Relaxed structures: TiAl2

A uniaxial stress strained TiAl2 along [001]. Positive strain is tensile. The atoms and the rest of the lattice relaxed, so that the only stress is the imposed one.

TiAl2 (Cmmm), +0.75% uniaxial strain along [001], relaxed in PBE:
{"group": "Cmmm", "cell": {"a": 3.926, "b": 12.134, "c": 4.036}, "sites": [["Al", "2b", 0, 0.5, 0], ["Al", "2d", 0, 0, 0.5], ["Al", "4j", 0, 0.3272, 0.5], ["Ti", "4i", 0, 0.1562, 0]]}

TiAl2 (Cmmm), +1.5% uniaxial strain along [001], relaxed in PBE:
{"group": "Cmmm", "cell": {"a": 3.918, "b": 12.114, "c": 4.066}, "sites": [["Al", "2b", 0, 0.5, 0], ["Al", "2d", 0, 0, 0.5], ["Al", "4j", 0, 0.3272, 0.5], ["Ti", "4i", 0, 0.1564, 0]]}

TiAl2 (Cmmm), +2.25% uniaxial strain along [001], relaxed in PBE:
{"group": "Cmmm", "cell": {"a": 3.91, "b": 12.095, "c": 4.096}, "sites": [["Al", "2b", 0, 0.5, 0], ["Al", "2d", 0, 0, 0.5], ["Al", "4j", 0, 0.3273, 0.5], ["Ti", "4i", 0, 0.1566, 0]]}

TiAl2 (Cmmm), +2.25% uniaxial strain along [001], other dimensions held, relaxed in PBE:
{"group": "Cmmm", "cell": {"a": 3.934, "b": 12.155, "c": 4.096}, "sites": [["Al", "2b", 0, 0.5, 0], ["Al", "2d", 0, 0, 0.5], ["Al", "4j", 0, 0.3271, 0.5], ["Ti", "4i", 0, 0.1564, 0]]}
